Relaxed structures: ZnHgSSe

The amount of Au in strained ZnHgSSe was varied, by putting it in place of one Zn atom in cells of 32 and 16 atoms. In each cell the atoms and the lattice normal to the strained plane relaxed.

ZnHgSSe (Cm), under -3% of biaxial strain in the (10-10) plane (on the ordered crystal's own axes), relaxed in PBEsol (VASP):
{"group": "Cm", "cell": {"a": 7.269, "b": 3.939, "c": 6.485, "beta": 90.28}, "sites": [["Hg", "2a", 0.0017, 0, 0.495], ["S", "2a", 0.1782, 0.5, 0.358], ["Se", "2a", 0.4897, 0.5, 0.8958], ["Zn", "2a", 0.1637, 0.5, 0.0051]]}

ZnHgSSe (Cm), under -3% of biaxial strain in the (10-10) plane (on the ordered crystal's own axes), relaxed in LAK (VASP):
{"group": "Cm", "cell": {"a": 7.594, "b": 3.939, "c": 6.485, "beta": 90.62}, "sites": [["Hg", "2a", 0.0038, 0, 0.4946], ["S", "2a", 0.1855, 0.5, 0.3578], ["Se", "2a", 0.4832, 0.5, 0.8987], ["Zn", "2a", 0.1608, 0.5, 0.003]]}

ZnHgSSe (Cm), under -3% of biaxial strain in the (10-10) plane (on the ordered crystal's own axes), relaxed in HSE06 (VASP):
{"group": "Cm", "cell": {"a": 7.384, "b": 3.939, "c": 6.485, "beta": 90.31}, "sites": [["Hg", "2a", 0.0008, 0, 0.4935], ["S", "2a", 0.1795, 0.5, 0.3605], ["Se", "2a", 0.4887, 0.5, 0.8951], ["Zn", "2a", 0.1644, 0.5, 0.0048]]}

ZnHgSSe (Cm), under -3% of biaxial strain in the (10-10) plane (on the ordered crystal's own axes), relaxed in WC (SIESTA):
{"group": "Cm", "cell": {"a": 7.297, "b": 3.939, "c": 6.485, "beta": 90.26}, "sites": [["Hg", "2a", 0.0006, 0, 0.4889], ["S", "2a", 0.1782, 0.5, 0.3626], ["Se", "2a", 0.4899, 0.5, 0.8944], ["Zn", "2a", 0.1646, 0.5, 0.0081]]}

Au substituting for Zn in ZnHgSSe (Cm), under -3% of biaxial strain in the (10-10) plane (on the ordered crystal's own axes), 12.5% Au, relaxed in PBEsol (VASP):
32
Lattice="0 -6.457 -7.2929 0 -6.5124 7.3429 -7.8786 -6.4847 0.025" pbc="T T T"
S -3.907 -8.79 -4.926
Au 0 -6.384 -4.886
Hg -5.877 -9.66 -3.632
Hg -1.925 -9.709 -3.637
Se -2.024 -5.76 -3.472
Se -5.854 -12.245 -3.447
S -5.881 -15.285 -1.26
S -5.927 -8.809 -1.26
S -1.997 -8.8 -1.285
Zn -1.964 -13.001 -1.184
Zn -5.914 -6.517 -1.209
Zn -5.868 -12.992 -1.115
Zn -2.01 -6.507 -1.14
Se 0 -12.252 0.009
Hg -3.953 -9.688 0.032
Hg 0 -9.65 -0.013
Hg 0 -3.256 0.023
Hg -3.925 -16.173 0.057
Se 0 -5.856 0.106
Se -3.981 -5.807 0.125
Se -3.898 -12.292 0.151
S 0 -2.353 2.347
S 0 -8.862 2.387
S -3.972 -8.818 2.392
Zn -3.901 -13.013 2.516
Zn 0 -6.571 2.479
Zn -3.978 -6.529 2.491
Hg -5.954 -9.737 3.681
Hg -2.002 -9.687 3.686
Se -1.977 -5.851 3.734
Se -5.902 -12.336 3.759
S -1.952 -8.837 6.058

Au substituting for Zn in ZnHgSSe (Cm), under -3% of biaxial strain in the (10-10) plane (on the ordered crystal's own axes), 12.5% Au, relaxed in HSE06 (VASP):
32
Lattice="0 -6.4589 -7.421 0 -6.5104 7.4686 -7.8786 -6.4847 0.0238" pbc="T T T"
S -3.917 -8.809 -5.027
Au 0 -6.384 -4.987
Hg -5.887 -9.666 -3.694
Hg -1.932 -9.684 -3.694
Se -5.853 -12.254 -3.499
Se -2.026 -5.769 -3.523
S -5.89 -15.303 -1.291
S -5.918 -8.824 -1.302
S -1.989 -8.819 -1.315
Zn -1.97 -12.998 -1.213
Zn -5.908 -6.513 -1.237
Zn -2.002 -6.508 -1.16
Zn -5.877 -12.993 -1.136
Se 0 -12.26 0.006
Hg -3.951 -9.683 0.035
Hg 0 -9.655 0.009
Hg 0 -3.231 0.016
Hg -3.928 -16.168 0.058
Se -3.974 -5.808 0.133
Se 0 -5.841 0.121
Se -3.904 -12.293 0.157
S 0 -8.861 2.418
S -3.961 -8.835 2.418
S 0 -2.372 2.372
Zn 0 -6.552 2.522
Zn -3.975 -6.528 2.529
Zn -3.904 -13.012 2.553
Se -5.9 -12.319 3.831
Hg -5.946 -9.709 3.75
Hg -1.992 -9.691 3.751
Se -1.979 -5.834 3.807
S -1.96 -8.85 6.143

Au substituting for Zn in ZnHgSSe (Cm), under -3% of biaxial strain in the (10-10) plane (on the ordered crystal's own axes), 12.5% Au, relaxed in WC (SIESTA):
32
Lattice="0 -6.4625 -7.3256 0 -6.5069 7.3661 -7.8786 -6.4847 0.0203" pbc="T T T"
Hg -3.872 -9.633 -7.285
Au 0 -6.299 -5.066
S -3.891 -8.846 -4.924
Hg -5.866 -9.689 -3.655
Hg -1.865 -9.639 -3.612
Se -5.866 -12.285 -3.457
Se -2.013 -5.8 -3.477
S -5.934 -8.84 -1.293
S -2.018 -8.847 -1.255
Zn -5.886 -6.54 -1.26
S -5.861 -15.331 -1.235
Zn -1.993 -13.024 -1.239
Zn -5.87 -13.031 -1.112
Zn -2.009 -6.547 -1.133
Se 0 -12.172 -0.139
Hg 0 -9.531 0.047
Hg 0 -3.236 0.016
Se -3.896 -12.291 0.142
Hg -4.006 -9.655 0.061
Se 0 -5.859 0.122
Se -3.983 -5.807 0.122
S 0 -2.33 2.325
S -3.987 -8.868 2.421
S 0 -8.874 2.437
Zn -3.886 -13.054 2.506
Zn -3.993 -6.569 2.485
Zn 0 -6.575 2.513
Se -5.882 -12.298 3.741
Hg -6.014 -9.661 3.734
Hg -2.013 -9.711 3.691
Se -1.996 -5.813 3.721
S -1.945 -8.863 6.053

Au substituting for Zn in ZnHgSSe (Cm), under -3% of biaxial strain in the (10-10) plane (on the ordered crystal's own axes), 25% Au, relaxed in PBEsol (VASP):
16
Lattice="-3.9393 -6.4846 0.0045 3.9393 -6.4846 0.0045 3.9393 -0.0036 7.358" pbc="T T T"
Se 0 -12.231 0.032
Se 0 -5.876 0.087
S 0 -2.391 2.309
S 0 -8.833 2.392
Zn 0 -6.542 2.495
Au 3.939 -6.477 2.459
Hg 2.008 -9.685 3.679
Hg 1.931 -3.2 3.674
Se 2.02 -12.274 3.821
Se 1.92 -5.79 3.817
S 1.948 -8.807 6.042
S 1.991 -2.322 6.038
Zn 1.938 -6.515 6.163
Zn 5.941 -6.515 6.163
Hg 3.939 -3.289 7.325
Hg 3.939 -9.627 7.352

Au substituting for Zn in ZnHgSSe (Cm), under -3% of biaxial strain in the (10-10) plane (on the ordered crystal's own axes), 25% Au, relaxed in LAK (VASP):
16
Lattice="-3.9393 -6.4846 0.0122 3.9393 -6.4846 0.0122 3.9393 -0.0113 7.7356" pbc="T T T"
Hg 0 -9.603 0.057
Se 0 -5.896 0.151
S 0 -2.371 2.397
S 0 -8.852 2.501
Au 3.939 -6.352 2.493
Zn 0 -6.554 2.65
Hg 2.037 -9.681 3.899
Hg 1.902 -3.196 3.887
Se 2.014 -12.312 4.073
Se 1.926 -5.827 4.061
S 1.955 -8.835 6.329
S 1.984 -2.35 6.317
Zn 1.967 -6.529 6.479
Zn 5.912 -6.529 6.479
Se 3.939 -12.268 7.741
Hg 3.939 -3.285 7.736

Au substituting for Zn in ZnHgSSe (Cm), under -3% of biaxial strain in the (10-10) plane (on the ordered crystal's own axes), 25% Au, relaxed in HSE06 (VASP):
16
Lattice="-3.9393 -6.4846 -0.0003 3.9393 -6.4846 -0.0003 3.9393 0.002 7.4886" pbc="T T T"
Se 0 -12.25 0.023
Se 0 -5.858 0.09
S 0 -2.41 2.348
S 0 -8.84 2.416
Zn 0 -6.533 2.514
Au 3.939 -6.452 2.49
Hg 2.004 -9.667 3.742
Hg 1.935 -3.182 3.742
Se 2.021 -12.268 3.891
Se 1.918 -5.783 3.891
S 1.958 -8.821 6.137
S 1.982 -2.337 6.138
Zn 1.945 -6.511 6.263
Zn 5.934 -6.511 6.263
Hg 3.939 -9.644 7.487
Hg 3.939 -3.257 7.461
